Tetragonal Cu5InTe from first principles

Cu5InTe was modelled from Ni5InTe (P4/mmm) by replacing Ni by Cu.

r2SCAN: meta-GGA DFT (our DFT code), gave the structure
HSE06: hybrid DFT (our DFT code), relaxed for itself
PBEsol: plane-wave DFT (our DFT code), relaxed for itself
MACE-MPA-0: machine-learned potential, relaxed for itself

Computing times, on virtual CPUs of a shared AMD EPYC server
Method | k-points | One run
r2SCAN (our DFT code) | 10×10×6 | 81 s on 1 CPU
PBEsol (our DFT code) | 10×10×6 | 55 s on 1 CPU
OFR2 (VASP) | 10×10×6 | not given
r2SCAN+rVV10 (our DFT code) | 10×10×6 | 75 s on 2 CPUs
HSE06 (our DFT code) | 8×8×5 | 89 s on 6 CPUs
MACE-MPA-0 | n/a | under 1 s on 1 CPU
One run is the wall time to compute the 7-atom cell from scratch, at fixed geometry with those k-points, plus any analysis of its bands, orbitals and charges, which differs between methods.

The resistivity is only the part that phonons cause in a perfect, ordered crystal, by the Boltzmann equation with harmonic phonons and no thermal expansion. In tests, half of 74 compounds measured 1.1 to 2 times r2SCAN's value, or 1.2 to 2.1 times PBEsol's, in part from their defects. A quarter measured more, carbides often several times as much, and a few about a third less than was computed. The mean over directions is the inverse of the mean conductivity, and is near a polycrystal's value. HSE06 tends to make a metal's bands too wide and its moments too large, so a GGA is often nearer to measurement. The density of states is a broadened average over interpolated bands, and can be 20% or more from the value at the Fermi level itself.

The crystal is tetragonal, P4/mmm (No. 123), with a = 3.835 Å, c = 7.547 Å. Its sites are Cu 1a (0, 0, 0), 4i (0, 1/2, 0.249); In 1c (1/2, 1/2, 0); Te 1b (0, 0, 1/2).

At 0 K, r2SCAN finds no imaginary vibration in a supercell of 224 atoms. In r2SCAN it is unstable against its elements.

Property | r2SCAN | HSE06 | PBEsol | MACE-MPA-0
Formation energy (eV/atom) | 0.074 | −0.024 | 0.086 | 0.064
Volume per atom (Å³) | 15.86 | 16.30 | 15.49 | 16.30
Resistivity from phonons at 300 K (mean over directions), in μΩ cm | 16.0 | n/a | 12.7 | n/a
Bulk modulus (GPa) | n/a | 88 | 107 | 87
Density of states at E_F (states/eV per atom) | 0.26 | 0.18 | 0.29 | n/a
Shear modulus (GPa) | n/a | n/a | 34 | 26

It has no band gap in r2SCAN. It has none in HSE06 either.